Computed properties of GeZnTe2 (I4/mcm)

GeZnTe2 was modelled from SnZnTe2 (I4/mcm; itself made from InTe by substitution) by replacing Sn by Ge.

How was it computed?
VASP relaxed the cell in PBEsol, with PBE PAW potentials (Zn, Ge_d, Te), a 500 eV cutoff, Gaussian smearing of 0.1 eV. A copy was also relaxed with the machine-learned potential PET-OMAD-S.

Computing times, on virtual CPUs of a shared server
Method | k-points | One run
PBEsol (VASP) | 7×7×7 | 3.6 min on 1 CPU
PET-OMAD-S | n/a | under 1 s on 1 CPU
One run is the wall time to compute the 8-atom cell from scratch, at fixed geometry with those k-points, plus any analysis of its bands, orbitals and charges, which differs between methods.

A machine-learned potential finds that this structure, once disturbed, distorts and gains at least 266 meV per atom. The density of states is a broadened average over interpolated bands, and can be 20% or more from the value at the Fermi level itself.

What does the calculation predict?
Property | PBEsol | PET-OMAD-S
Formation energy (eV/atom) | 0.125 | 0.119
Volume per atom (Å³) | 24.81 | 24.20
Density of states at E_F (states/eV per atom) | 0.40 | n/a

It has no band gap in PBEsol, and the states at the Fermi level are mainly Te p and Zn s. Local-orbital PBE in the program CP2K disagrees on the volume per atom, giving 27.40 Å³.

What is known of its stability?
At 0 K, PET-OMAD-S finds it unstable, with imaginary vibration at the zone centre (down to 59i cm⁻¹). In PBEsol it is unstable against its elements.

Where are the atoms?
The crystal is tetragonal (I4/mcm). Its primitive cell in POSCAR format:
GeZnTe2
1.0
-3.8334 3.8334 3.3772
3.8334 -3.8334 3.3772
3.8334 3.8334 -3.3772
Zn Ge Te
2 2 4
Direct
0.75 0.75 0
0.25 0.25 0
0.25 0.75 0.5
0.75 0.25 0.5
0.6953 0.1953 0.8906
0.1953 0.3047 0.5
0.8047 0.6953 0.5
0.3047 0.8047 0.1094